Relaxed structures from a DFT study of interstitial Mo in Ga2O3 (R-3c)

They can include metastable forms and reference structures, such as a clean host or a free molecule. Learned potentials proposed many of the starting structures, and made any amorphous part.

A periodic cell (Ga32MoO48, charge +1, net moment 1 μB), relaxed in DD-RSH-CAM:
81
Lattice="-4.9855 -8.6352 0 -9.971 0 0 -4.9855 -2.8784 -8.9624" pbc="T T T"
Ga -9.989 -8.649 -8.679
Ga -12.487 -4.303 -8.68
Ga -7.471 -4.318 -8.682
Ga -14.97 -8.63 -8.456
O -9.005 -10.075 -7.854
O -9.197 -7.064 -7.891
O -11.521 -5.783 -7.892
O -14.212 -4.445 -7.852
O -9.236 -4.404 -7.892
O -6.732 -2.749 -7.854
O -13.974 -10.073 -7.823
O -16.715 -8.772 -7.822
O -11.709 -8.754 -7.821
O -14.214 -7.052 -7.819
O -6.52 -5.759 -7.827
O -11.717 -2.756 -7.824
Ga -12.489 -7.204 -6.984
Ga -7.48 -7.21 -6.986
Ga -9.979 -2.854 -6.987
Ga -4.997 -2.88 -7.028
Ga -9.989 -5.735 -6.791
Ga -17.464 -10.091 -6.426
Ga -12.46 -10.069 -6.426
Ga -14.978 -5.751 -6.427
O -15.722 -10.17 -5.602
O -10.741 -10.237 -5.609
O -13.248 -8.52 -5.598
O -8.23 -8.527 -5.637
O -15.923 -7.209 -5.6
O -13.244 -5.901 -5.639
O -8.141 -5.891 -5.555
O -5.739 -4.186 -5.609
O -10.809 -4.095 -5.562
O -13.479 -2.869 -5.612
O -8.466 -2.857 -5.641
O -10.985 -7.302 -5.545
Ga -9.939 -8.731 -4.778
Ga -14.964 -8.627 -4.76
Ga -12.567 -4.314 -4.791
Ga -7.449 -4.245 -4.788
Mo -9.984 -5.754 -4.434
Ga -12.525 -7.264 -4.171
Ga -7.403 -7.211 -4.17
Ga -5.002 -2.888 -4.196
Ga -10.016 -2.781 -4.183
O -9.142 -7.471 -3.417
O -14.235 -7.328 -3.351
O -11.879 -5.611 -3.428
O -4.057 -4.304 -3.355
O -8.942 -4.174 -3.43
O -6.708 -2.986 -3.357
O -4.239 -1.359 -3.354
O -9.219 -1.272 -3.351
O -11.498 -8.65 -3.329
O -6.484 -8.655 -3.349
O -6.73 -5.619 -3.332
O -11.727 -2.994 -3.334
Ga -4.996 -5.763 -2.533
Ga -7.499 -1.441 -2.533
Ga -2.499 -1.434 -2.534
Ga -9.973 -5.787 -2.116
Ga -9.979 -8.667 -1.977
Ga -12.491 -4.313 -1.978
Ga -7.479 -4.305 -1.979
Ga -14.968 -8.637 -1.931
O -13.232 -8.767 -1.105
O -8.247 -8.766 -1.128
O -5.756 -7.071 -1.108
O -13.45 -5.758 -1.125
O -5.756 -4.463 -1.135
O -10.781 -4.449 -1.052
O -8.253 -2.758 -1.129
O -3.25 -2.75 -1.133
O -10.96 -1.444 -1.106
O -5.988 -1.442 -1.132
O -10.729 -7.13 -1.048
O -8.431 -5.726 -1.047
Ga -4.996 -2.887 -0.483
Ga -12.497 -7.2 -0.276
Ga -7.476 -7.217 -0.277
Ga -9.977 -2.866 -0.279

A periodic cell (Ga32MoO48), relaxed in DD-RSH-CAM:
81
Lattice="-4.9855 -8.6352 0 -9.971 0 0 -4.9855 -2.8784 -8.9624" pbc="T T T"
Ga -9.99 -8.655 -8.693
Ga -12.483 -4.301 -8.687
Ga -7.482 -4.323 -8.667
Ga -14.959 -8.646 -8.485
O -9 -10.079 -7.866
O -9.201 -7.081 -7.896
O -11.55 -5.804 -7.923
O -14.205 -4.444 -7.862
O -9.245 -4.424 -7.877
O -6.72 -2.753 -7.863
O -13.969 -10.086 -7.838
O -16.706 -8.766 -7.838
O -11.714 -8.765 -7.84
O -14.215 -7.062 -7.838
O -6.511 -5.757 -7.828
O -11.705 -2.765 -7.809
Ga -12.502 -7.223 -6.977
Ga -7.482 -7.203 -6.982
Ga -9.952 -2.863 -6.956
Ga -4.983 -2.88 -7.031
Ga -10.052 -5.787 -6.78
Ga -17.423 -10.095 -6.428
Ga -12.43 -10.063 -6.433
Ga -14.968 -5.752 -6.436
O -8.2 -8.535 -5.669
O -13.232 -5.893 -5.678
O -8.418 -2.838 -5.658
O -10.702 -10.238 -5.62
O -15.699 -10.134 -5.607
O -13.252 -8.535 -5.613
O -15.888 -7.21 -5.599
O -8.059 -5.878 -5.553
O -5.706 -4.179 -5.62
O -13.444 -2.872 -5.614
O -11.036 -7.412 -5.53
O -10.752 -3.977 -5.484
Ga -9.884 -8.713 -4.791
Ga -14.937 -8.628 -4.758
Ga -12.522 -4.323 -4.814
Ga -7.421 -4.226 -4.806
Mo -9.901 -5.76 -4.461
Ga -12.466 -7.264 -4.173
Ga -7.354 -7.186 -4.177
Ga -4.976 -2.874 -4.201
Ga -10.007 -2.8 -4.138
O -11.943 -5.576 -3.465
O -8.845 -4.176 -3.451
O -9.063 -7.495 -3.439
O -14.197 -7.337 -3.353
O -6.665 -2.969 -3.356
O -4.216 -1.352 -3.356
O -11.48 -8.653 -3.291
O -6.452 -8.647 -3.341
O -6.677 -5.624 -3.316
O -4.062 -4.281 -3.347
O -11.717 -2.965 -3.289
O -9.198 -1.284 -3.34
Ga -4.962 -5.763 -2.539
Ga -7.476 -1.455 -2.529
Ga -2.488 -1.408 -2.522
Ga -10.078 -5.779 -2.16
Ga -9.971 -8.657 -1.988
Ga -12.508 -4.284 -1.999
Ga -7.483 -4.331 -1.992
Ga -14.954 -8.637 -1.931
O -13.228 -8.768 -1.095
O -8.245 -8.767 -1.126
O -5.752 -7.076 -1.108
O -13.448 -5.757 -1.134
O -8.472 -5.742 -1.072
O -5.76 -4.465 -1.127
O -10.807 -4.434 -1.052
O -8.253 -2.766 -1.141
O -3.259 -2.74 -1.116
O -10.954 -1.435 -1.096
O -5.979 -1.438 -1.122
O -10.742 -7.138 -1.036
Ga -5.002 -2.889 -0.466
Ga -12.5 -7.199 -0.266
Ga -7.485 -7.21 -0.287
Ga -9.976 -2.869 -0.285

A periodic cell (Ga32MoO48, net moment 2 μB), relaxed in DD-RSH-CAM:
81
Lattice="-4.9855 -8.6352 0 -9.971 0 0 -4.9855 -2.8784 -8.9624" pbc="T T T"
Ga -9.975 -8.649 -8.679
Ga -12.48 -4.304 -8.681
Ga -7.457 -4.316 -8.683
Ga -14.96 -8.629 -8.45
O -8.993 -10.08 -7.86
O -9.182 -7.071 -7.894
O -11.526 -5.783 -7.899
O -14.207 -4.445 -7.855
O -9.217 -4.392 -7.897
O -6.718 -2.744 -7.859
O -13.962 -10.071 -7.826
O -16.704 -8.773 -7.822
O -11.695 -8.754 -7.817
O -14.206 -7.051 -7.822
O -6.51 -5.76 -7.825
O -11.708 -2.754 -7.822
Ga -12.479 -7.2 -6.984
Ga -7.474 -7.211 -6.981
Ga -9.964 -2.852 -6.989
Ga -4.987 -2.879 -7.032
Ga -9.986 -5.728 -6.815
Ga -17.449 -10.094 -6.429
Ga -12.447 -10.064 -6.43
Ga -14.971 -5.752 -6.431
O -15.709 -10.163 -5.604
O -10.727 -10.236 -5.611
O -13.241 -8.523 -5.6
O -8.218 -8.54 -5.645
O -15.901 -7.216 -5.601
O -13.243 -5.898 -5.649
O -5.732 -4.184 -5.612
O -13.47 -2.869 -5.613
O -8.449 -2.851 -5.65
O -10.999 -7.319 -5.526
O -8.095 -5.916 -5.526
O -10.804 -4.067 -5.546
Ga -9.923 -8.729 -4.78
Ga -14.949 -8.628 -4.761
Ga -12.56 -4.318 -4.798
Ga -7.445 -4.244 -4.794
Mo -9.971 -5.757 -4.446
Ga -12.5 -7.268 -4.171
Ga -7.385 -7.202 -4.169
Ga -4.993 -2.887 -4.199
Ga -10.012 -2.783 -4.186
O -11.882 -5.592 -3.451
O -6.47 -8.651 -3.351
O -9.127 -7.483 -3.43
O -14.214 -7.33 -3.352
O -4.05 -4.298 -3.359
O -8.917 -4.167 -3.449
O -6.695 -2.986 -3.361
O -4.228 -1.361 -3.357
O -9.21 -1.276 -3.352
O -11.492 -8.66 -3.321
O -6.705 -5.62 -3.323
O -11.717 -2.981 -3.326
Ga -4.976 -5.761 -2.533
Ga -7.489 -1.448 -2.533
Ga -2.49 -1.429 -2.535
Ga -9.951 -5.793 -2.117
Ga -9.972 -8.669 -1.978
Ga -12.471 -4.308 -1.985
Ga -7.462 -4.311 -1.983
Ga -14.954 -8.637 -1.931
O -13.221 -8.772 -1.106
O -8.232 -8.766 -1.136
O -10.722 -7.137 -1.054
O -5.735 -7.071 -1.11
O -13.433 -5.757 -1.134
O -8.406 -5.728 -1.051
O -5.737 -4.464 -1.138
O -10.766 -4.445 -1.058
O -8.243 -2.76 -1.139
O -3.237 -2.747 -1.138
O -10.948 -1.438 -1.105
O -5.976 -1.446 -1.134
Ga -4.98 -2.887 -0.495
Ga -12.485 -7.202 -0.28
Ga -7.459 -7.214 -0.28
Ga -9.967 -2.867 -0.284

A periodic cell (Ga32MoO48, charge +4, net moment 2 μB), relaxed in HSE06:
81
Lattice="-4.9855 -8.6352 0 -9.971 0 0 -4.9855 -2.8784 -8.9624" pbc="T T T"
Ga -14.905 -8.704 -8.694
Ga -12.397 -4.332 -8.695
Ga -7.436 -4.348 -8.691
Ga -9.9 -8.678 -8.422
O -14.081 -7.116 -7.968
O -6.483 -5.856 -7.972
O -14.165 -4.436 -7.945
O -11.659 -2.784 -7.852
O -13.913 -10.109 -7.85
O -8.904 -10.114 -7.789
O -16.601 -8.787 -7.814
O -11.656 -8.844 -7.794
O -9.175 -7.077 -7.799
O -11.457 -5.763 -7.814
O -9.158 -4.491 -7.848
O -6.665 -2.829 -7.801
Ga -12.378 -7.249 -7.151
Ga -9.916 -2.917 -7.055
Ga -7.44 -7.238 -7.041
Ga -4.922 -2.908 -7.032
Ga -14.912 -5.808 -6.89
Ga -17.386 -10.124 -6.44
Ga -12.412 -10.132 -6.436
Ga -9.888 -5.777 -6.427
O -15.68 -10.288 -5.613
O -10.677 -10.269 -5.589
O -13.201 -8.492 -5.61
O -8.121 -8.526 -5.606
O -10.862 -7.268 -5.641
O -15.724 -7.152 -5.602
O -8.143 -5.944 -5.579
O -13.282 -5.849 -5.559
O -5.7 -4.389 -5.608
O -10.651 -4.238 -5.601
O -13.435 -2.916 -5.587
O -8.427 -2.885 -5.609
Ga -14.962 -8.766 -4.814
Ga -9.846 -8.708 -4.812
Ga -12.357 -4.258 -4.827
Ga -7.501 -4.311 -4.82
Ga -14.947 -5.772 -4.464
Mo -12.355 -7.268 -4.228
Ga -9.918 -2.921 -4.189
Ga -7.506 -7.257 -4.145
Ga -4.949 -2.836 -4.145
O -11.467 -8.719 -3.402
O -6.436 -8.651 -3.395
O -9.215 -7.38 -3.368
O -11.686 -5.645 -3.369
O -8.917 -4.367 -3.378
O -4.103 -4.418 -3.366
O -11.685 -3.067 -3.378
O -6.681 -3.078 -3.39
O -9.179 -1.308 -3.387
O -4.174 -1.309 -3.363
O -14.201 -7.185 -3.304
O -6.562 -5.742 -3.349
Ga -2.438 -1.47 -2.559
Ga -9.892 -5.799 -2.533
Ga -7.449 -1.506 -2.531
Ga -4.935 -5.787 -2.053
Ga -7.43 -4.346 -1.95
Ga -14.919 -8.678 -1.935
Ga -9.882 -8.683 -1.892
Ga -12.396 -4.338 -1.919
O -13.17 -8.772 -1.164
O -8.37 -5.815 -1.161
O -10.652 -4.516 -1.184
O -8.171 -2.769 -1.175
O -3.228 -2.793 -1.168
O -10.923 -1.483 -1.185
O -8.155 -8.808 -1.122
O -10.675 -7.111 -1.142
O -5.919 -1.474 -1.14
O -5.663 -7.164 -0.987
O -13.341 -5.736 -1.001
O -5.76 -4.469 -0.997
Ga -9.922 -2.918 -0.545
Ga -12.389 -7.247 -0.287
Ga -7.437 -7.248 -0.28
Ga -4.93 -2.888 -0.286

A periodic cell (Ga32MoO48, charge +4, net moment 2 μB), relaxed in DD-RSH-CAM:
81
Lattice="-4.9855 -8.6352 0 -9.971 0 0 -4.9855 -2.8784 -8.9624" pbc="T T T"
Ga -14.904 -8.703 -8.694
Ga -12.397 -4.332 -8.697
Ga -7.437 -4.347 -8.693
Ga -9.899 -8.679 -8.427
O -14.083 -7.115 -7.958
O -6.482 -5.852 -7.965
O -13.908 -10.11 -7.852
O -9.16 -4.491 -7.851
O -14.161 -4.439 -7.937
O -11.657 -2.78 -7.854
O -8.903 -10.112 -7.79
O -16.603 -8.781 -7.816
O -11.653 -8.846 -7.797
O -9.175 -7.078 -7.8
O -11.459 -5.768 -7.818
O -6.66 -2.827 -7.803
Ga -12.376 -7.257 -7.152
Ga -9.915 -2.917 -7.052
Ga -7.445 -7.236 -7.036
Ga -4.916 -2.906 -7.029
Ga -14.915 -5.808 -6.887
Ga -17.387 -10.121 -6.447
Ga -12.409 -10.135 -6.441
Ga -9.891 -5.777 -6.434
O -15.681 -10.287 -5.617
O -10.675 -10.273 -5.589
O -13.2 -8.495 -5.607
O -8.125 -8.527 -5.604
O -10.859 -7.265 -5.641
O -15.722 -7.149 -5.593
O -8.147 -5.944 -5.581
O -5.701 -4.396 -5.602
O -10.653 -4.237 -5.605
O -13.433 -2.915 -5.587
O -8.427 -2.888 -5.611
O -13.29 -5.848 -5.544
Ga -14.964 -8.769 -4.812
Ga -9.85 -8.707 -4.802
Ga -12.356 -4.254 -4.822
Ga -7.504 -4.314 -4.816
Ga -14.951 -5.77 -4.464
Mo -12.339 -7.27 -4.235
Ga -7.505 -7.259 -4.151
Ga -9.917 -2.919 -4.198
Ga -4.952 -2.836 -4.148
O -11.463 -8.72 -3.395
O -6.435 -8.655 -3.396
O -9.209 -7.378 -3.363
O -6.56 -5.74 -3.357
O -11.68 -5.642 -3.368
O -8.915 -4.366 -3.38
O -4.106 -4.422 -3.371
O -11.684 -3.065 -3.379
O -6.682 -3.075 -3.39
O -9.178 -1.305 -3.388
O -4.173 -1.311 -3.362
O -14.204 -7.178 -3.309
Ga -2.439 -1.472 -2.552
Ga -9.888 -5.798 -2.528
Ga -7.448 -1.504 -2.526
Ga -4.938 -5.787 -2.057
Ga -7.43 -4.342 -1.955
Ga -14.925 -8.678 -1.938
Ga -9.884 -8.683 -1.896
Ga -12.393 -4.34 -1.922
O -13.175 -8.773 -1.163
O -8.372 -5.81 -1.159
O -10.652 -4.515 -1.183
O -8.175 -2.768 -1.176
O -3.227 -2.798 -1.165
O -10.924 -1.484 -1.184
O -8.158 -8.812 -1.119
O -10.672 -7.11 -1.136
O -5.921 -1.473 -1.135
O -5.667 -7.16 -0.994
O -13.344 -5.741 -1.01
O -5.758 -4.469 -1.006
Ga -9.922 -2.918 -0.542
Ga -12.388 -7.247 -0.283
Ga -7.438 -7.249 -0.28
Ga -4.932 -2.889 -0.284
